Computed properties of InAlTe3 (R-3)

InAlTe3 was derived from InAlS3 (R-3; itself made from In2S3 by substitution) by replacing S by Te.

Method
GPAW relaxed the cell in PBEsol, with GPAW's PBE PAW data sets, plane waves to 550 eV, Gaussian smearing of 0.1 eV. A copy was also relaxed with the machine-learned potential PET-OMAD-S.

Computing times, on virtual CPUs of a shared server
Method | k-points | One run
PBEsol (GPAW) | 6×6×6 | 4.1 min on 2 CPUs
SCAN (VASP) | 6×6×6 | not given
PET-OMAD-S | n/a | under 1 s on 1 CPU
One run is the wall time to compute the 10-atom cell from scratch, at fixed geometry with those k-points, plus any analysis of its bands, orbitals and charges, which differs between methods.

The density of states is a broadened average over interpolated bands, and can be 20% or more from the value at the Fermi level itself. The orbitals' densities at the program's own Fermi level add up to more than the PBEsol density of states. Two such values in three are over 10% too low, and some by half.

Structure
data_InAlTe3
_symmetry_space_group_name_H-M 'R-3'
_symmetry_Int_Tables_number 148
_cell_length_a 7.177
_cell_length_b 7.177
_cell_length_c 19.474
_cell_angle_alpha 90
_cell_angle_beta 90
_cell_angle_gamma 120
loop_
_atom_site_label
_atom_site_fract_x
_atom_site_fract_y
_atom_site_fract_z
Al1 0 0 0.3437
Te1 0.3788 0.0222 0.0806
In1 0 0 0.1385

Properties
Method | Formation energy (eV/atom) | Volume per atom (Å³) | Bulk modulus (GPa) | Density of states at E_F (states/eV per atom)
PBEsol | −0.281 | 28.96 | n/a | 0.02
PET-OMAD-S | −0.271 | 29.09 | 51 | n/a

It has no band gap in PBEsol, and the states at the Fermi level are mainly Te p.

Stability
At 0 K, PET-OMAD-S finds no imaginary vibration in a supercell of 80 atoms.